TiWTa2 (P4/mmm)

This crystal was built from TiWMo2 (P4/mmm; itself made from Mo by substitution) by replacing Mo by Ta.

The geometry is from PBEsol (420 eV cutoff) under symmetry constraints. Values from the machine-learned potential PET-OMat-S follow a separate relaxation.

Computing times, on virtual CPUs of a shared Intel Xeon (Granite Rapids) server
Method | k-points | One run
PBEsol | 8×8×11 | 37 s on 1 CPU
r2SCAN | 8×8×11 | 28 s on 1 CPU
PET-OMat-S | n/a | under 1 s on 1 CPU
One run is the wall time to compute the 4-atom cell from scratch, at fixed geometry with those k-points, plus any analysis of its bands, orbitals and charges, which differs between methods.

The plasma energy is the unscreened one, from the bands' slopes on the Fermi surface, which was sampled on a fine grid of its own, and not on the k-mesh. It is not the plasmon's energy, which is shifted by transitions between bands. Among metals that have been measured, Drude fits to optical data mostly come within 10% of such values for simple and noble metals. They are up to about 40% lower for transition metals and their compounds, and lower still for strongly correlated ones. The mean over directions is a root mean square. Spin-orbit coupling can matter with Ta and W: in tests on metals with 5d elements, it lowered the plasma energy by 5% typically and 17% at most. The resistivity is only the part that phonons cause in a perfect, ordered crystal, by the Boltzmann equation with harmonic phonons and no thermal expansion. In tests, half of 39 compounds measured 1.2 to 2 times PBEsol's, in part from their defects. A third measured more, carbides often several times as much, and a few somewhat less. Spin-orbit coupling is left out, and can matter with Ta or W: in tests with Ta, W, Re, Ir and Pt, leaving it out put the resistivity 4 to 36% low. With a mean free path under about 3 nm a real metal's resistivity begins to saturate. That is left out, and may be why PBEsol puts titanium's and vanadium's about 25% high. The mean over directions is the inverse of the mean conductivity, and is near a polycrystal's value.

Method | Formation energy (eV/atom) | Volume per atom (Å³) | Resistivity from phonons at 300 K (mean over directions), in μΩ cm | Drude plasma energy (mean over directions), in eV
PBEsol | −0.017 | 16.66 | 21.0 | 7.35
PET-OMat-S | −0.017 | 17.27 | n/a | n/a

It has no band gap in PBEsol, and the states at the Fermi level are mainly Ta d and Ti d. r2SCAN in a DFT program disagrees on the resistivity from phonons at 300 K (mean over directions), giving 26.4 μΩ cm.

At 0 K, PBEsol finds no imaginary vibration in a supercell of 108 atoms.

The crystal is tetragonal (P4/mmm). Its primitive cell in JSON:
{"lattice_angstrom": [[4.563, 0.0, 0.0], [0.0, 4.563, 0.0], [0.0, 0.0, 3.2011]], "species": ["Ti", "Ta", "Ta", "W"], "fractional": [[0.0, 0.0, 0.0], [0.0, 0.5, 0.5], [0.5, 0.0, 0.5], [0.5, 0.5, 0.0]]}